Zr5Te3S (Cm)

Zr5Te3S was modelled from Zr5Te4 (I4/m) by replacing 25% of the Te by S in an ordered pattern.

r2SCAN: meta-GGA DFT (VASP), gave the structure
PBEsol: plane-wave DFT (VASP), relaxed for itself
PET-OMat-S: machine-learned potential, relaxed for itself

Computing times, on virtual CPUs of a shared Intel Xeon server
Method | k-points | One run
r2SCAN (VASP) | 8×8×8 | not given
r2SCAN (GPAW) | 8×8×8 | 23 min on 8 CPUs
PBEsol (VASP) | 8×8×8 | not given
PET-OMat-S | n/a | under 1 s on 1 CPU
One run is the wall time to compute the 9-atom cell from scratch, at fixed geometry with those k-points, plus any analysis of its bands, orbitals and charges, which differs between methods.

The formation energy's elemental references include the S8 molecule. The density of states is a broadened average over interpolated bands, and can be 20% or more from the value at the Fermi level itself. The k-mesh alone can make changes of about 3% in the density of states, so its trend here is hardly resolved.

The crystal is monoclinic (Cm). Its primitive cell in fractional coordinates:
a, b, c = 3.788, 7.825, 7.784 Å; α, β, γ = 96.08°, 104.08°, 75.99°
Zr 0.0002 0.0005 0.001
Zr 0.6333 0.0775 0.344
Zr 0.3624 0.9499 0.6746
Zr 0.6835 0.6798 0.0467
Zr 0.3056 0.3163 0.9276
S 0.755 0.1882 0.6982
Te 0.2708 0.7837 0.3253
Te 0.9433 0.3453 0.2318
Te 0.046 0.6587 0.7508

Method | Formation energy (eV/atom) | Volume per atom (Å³) | Bulk modulus (GPa) | Density of states within 0.4 eV of E_F (states/eV per atom)
r2SCAN | −1.077 | 24.09 | n/a | 0.62
PBEsol | −1.029 | 23.12 | n/a | 0.64
PET-OMat-S | −0.963 | 24.08 | 69 | n/a

It has no band gap in r2SCAN, and the states at the Fermi level are mainly Zr d.

At 0 K, PET-OMat-S finds no imaginary vibration in a supercell of 18 atoms. Its r2SCAN energy of mixing from Zr5Te4 and Zr5S4 in the I4/m structure is +13 meV/atom.